Relaxed structures: Ta7Nb

The amount of Zr in Ta7Nb was varied, by putting it in place of one Ta atom (site 1 of 3) in cells of 32, 16 and 8 atoms. In each cell the atoms and the lattice relaxed.

Ta7Nb (I4/mmm), relaxed in PBEsol:
{"group": "I4/mmm", "cell": {"a": 4.638, "c": 13.125}, "sites": [["Nb", "2b", 0, 0, 0.5], ["Ta", "2a", 0, 0, 0], ["Ta", "4e", 0, 0, 0.2489], ["Ta", "8g", 0, 0.5, 0.1247]]}

Ta7Nb (I4/mmm), relaxed in r2SCAN+rVV10+SOC:
{"group": "I4/mmm", "cell": {"a": 4.659, "c": 13.174}, "sites": [["Nb", "2b", 0, 0, 0.5], ["Ta", "2a", 0, 0, 0], ["Ta", "4e", 0, 0, 0.2483], ["Ta", "8g", 0, 0.5, 0.1246]]}

Ta7Nb (I4/mmm), relaxed in HSE06:
{"group": "I4/mmm", "cell": {"a": 4.673, "c": 13.247}, "sites": [["Nb", "2b", 0, 0, 0.5], ["Ta", "2a", 0, 0, 0], ["Ta", "4e", 0, 0, 0.2479], ["Ta", "8g", 0, 0.5, 0.1241]]}

Zr substituting for Ta (site 1 of 3) in Ta7Nb (I4/mmm), 3.57% Zr, relaxed in r2SCAN:
{"group": "I4/mmm", "cell": {"a": 6.627, "c": 26.507}, "sites": [["Nb", "4c", 0, 0.5, 0], ["Nb", "4e", 0, 0, 0.2499], ["Ta", "2b", 0, 0, 0.5], ["Ta", "4d", 0, 0.5, 0.25], ["Ta", "4e", 0, 0, 0.1247], ["Ta", "4e", 0, 0, 0.3748], ["Ta", "8g", 0, 0.5, 0.1262], ["Ta", "16m", 0.2457, 0.2457, 0.4363], ["Ta", "16m", 0.2497, 0.2497, 0.188], ["Zr", "2a", 0, 0, 0]]}

Zr substituting for Ta (site 1 of 3) in Ta7Nb (I4/mmm), 3.57% Zr, relaxed in PBEsol:
{"group": "I4/mmm", "cell": {"a": 6.58, "c": 26.273}, "sites": [["Nb", "4c", 0, 0.5, 0], ["Nb", "4e", 0, 0, 0.2499], ["Ta", "2b", 0, 0, 0.5], ["Ta", "4d", 0, 0.5, 0.25], ["Ta", "4e", 0, 0, 0.1249], ["Ta", "4e", 0, 0, 0.3748], ["Ta", "8g", 0, 0.5, 0.1259], ["Ta", "16m", 0.2462, 0.2462, 0.4365], ["Ta", "16m", 0.2497, 0.2497, 0.188], ["Zr", "2a", 0, 0, 0]]}

Zr substituting for Ta (site 1 of 3) in Ta7Nb (I4/mmm), 3.57% Zr, relaxed in r2SCAN+rVV10+SOC:
{"group": "I4/mmm", "cell": {"a": 6.605, "c": 26.432}, "sites": [["Nb", "4c", 0, 0.5, 0], ["Nb", "4e", 0, 0, 0.2499], ["Ta", "2b", 0, 0, 0.5], ["Ta", "4d", 0, 0.5, 0.25], ["Ta", "4e", 0, 0, 0.1247], ["Ta", "4e", 0, 0, 0.3748], ["Ta", "8g", 0, 0.5, 0.1262], ["Ta", "16m", 0.2458, 0.2458, 0.4364], ["Ta", "16m", 0.2498, 0.2498, 0.188], ["Zr", "2a", 0, 0, 0]]}

Zr substituting for Ta (site 1 of 3) in Ta7Nb (I4/mmm), 3.57% Zr, relaxed in HSE06:
{"group": "I4/mmm", "cell": {"a": 6.63, "c": 26.532}, "sites": [["Nb", "4c", 0, 0.5, 0], ["Nb", "4e", 0, 0, 0.2499], ["Ta", "2b", 0, 0, 0.5], ["Ta", "4d", 0, 0.5, 0.25], ["Ta", "4e", 0, 0, 0.1244], ["Ta", "4e", 0, 0, 0.3747], ["Ta", "8g", 0, 0.5, 0.1265], ["Ta", "16m", 0.245, 0.245, 0.4365], ["Ta", "16m", 0.2496, 0.2496, 0.1882], ["Zr", "2a", 0, 0, 0]]}

Zr substituting for Ta (site 1 of 3) in Ta7Nb (I4/mmm), 7.14% Zr, relaxed in r2SCAN:
{"group": "Cmmm", "cell": {"a": 6.64, "b": 13.297, "c": 6.634}, "sites": [["Nb", "2b", 0, 0.5, 0], ["Nb", "2d", 0, 0, 0.5], ["Ta", "2c", 0, 0.5, 0.5], ["Ta", "4i", 0, 0.2485, 0], ["Ta", "4j", 0, 0.25, 0.5], ["Ta", "16r", 0.2455, 0.3733, 0.2541], ["Zr", "2a", 0, 0, 0]]}

Zr substituting for Ta (site 1 of 3) in Ta7Nb (I4/mmm), 7.14% Zr, relaxed in PBEsol:
{"group": "Cmmm", "cell": {"a": 6.598, "b": 13.178, "c": 6.579}, "sites": [["Nb", "2b", 0, 0.5, 0], ["Nb", "2d", 0, 0, 0.5], ["Ta", "2c", 0, 0.5, 0.5], ["Ta", "4i", 0, 0.2489, 0], ["Ta", "4j", 0, 0.2498, 0.5], ["Ta", "16r", 0.246, 0.3736, 0.2536], ["Zr", "2a", 0, 0, 0]]}

Zr substituting for Ta (site 1 of 3) in Ta7Nb (I4/mmm), 7.14% Zr, relaxed in r2SCAN+rVV10+SOC:
{"group": "Cmmm", "cell": {"a": 6.621, "b": 13.247, "c": 6.615}, "sites": [["Nb", "2b", 0, 0.5, 0], ["Nb", "2d", 0, 0, 0.5], ["Ta", "2c", 0, 0.5, 0.5], ["Ta", "4i", 0, 0.2486, 0], ["Ta", "4j", 0, 0.25, 0.5], ["Ta", "16r", 0.2456, 0.3734, 0.254], ["Zr", "2a", 0, 0, 0]]}

Zr substituting for Ta (site 1 of 3) in Ta7Nb (I4/mmm), 7.14% Zr, relaxed in HSE06:
{"group": "Cmmm", "cell": {"a": 6.647, "b": 13.29, "c": 6.638}, "sites": [["Nb", "2b", 0, 0.5, 0], ["Nb", "2d", 0, 0, 0.5], ["Ta", "2c", 0, 0.5, 0.5], ["Ta", "4i", 0, 0.2481, 0], ["Ta", "4j", 0, 0.2501, 0.5], ["Ta", "16r", 0.2449, 0.3735, 0.2543], ["Zr", "2a", 0, 0, 0]]}

Zr substituting for Ta (site 1 of 3) in Ta7Nb (I4/mmm), 14.3% Zr, relaxed in r2SCAN:
{"group": "I4/mmm", "cell": {"a": 4.697, "c": 13.463}, "sites": [["Nb", "2b", 0, 0, 0.5], ["Ta", "4e", 0, 0, 0.2496], ["Ta", "8g", 0, 0.5, 0.13], ["Zr", "2a", 0, 0, 0]]}

Zr substituting for Ta (site 1 of 3) in Ta7Nb (I4/mmm), 14.3% Zr, relaxed in PBEsol:
{"group": "I4/mmm", "cell": {"a": 4.661, "c": 13.325}, "sites": [["Nb", "2b", 0, 0, 0.5], ["Ta", "4e", 0, 0, 0.2499], ["Ta", "8g", 0, 0.5, 0.129], ["Zr", "2a", 0, 0, 0]]}

Zr substituting for Ta (site 1 of 3) in Ta7Nb (I4/mmm), 14.3% Zr, relaxed in r2SCAN+rVV10+SOC:
{"group": "I4/mmm", "cell": {"a": 4.681, "c": 13.428}, "sites": [["Nb", "2b", 0, 0, 0.5], ["Ta", "4e", 0, 0, 0.2497], ["Ta", "8g", 0, 0.5, 0.1298], ["Zr", "2a", 0, 0, 0]]}

Zr substituting for Ta (site 1 of 3) in Ta7Nb (I4/mmm), 14.3% Zr, relaxed in HSE06:
{"group": "I4/mmm", "cell": {"a": 4.693, "c": 13.514}, "sites": [["Nb", "2b", 0, 0, 0.5], ["Ta", "4e", 0, 0, 0.2491], ["Ta", "8g", 0, 0.5, 0.1304], ["Zr", "2a", 0, 0, 0]]}
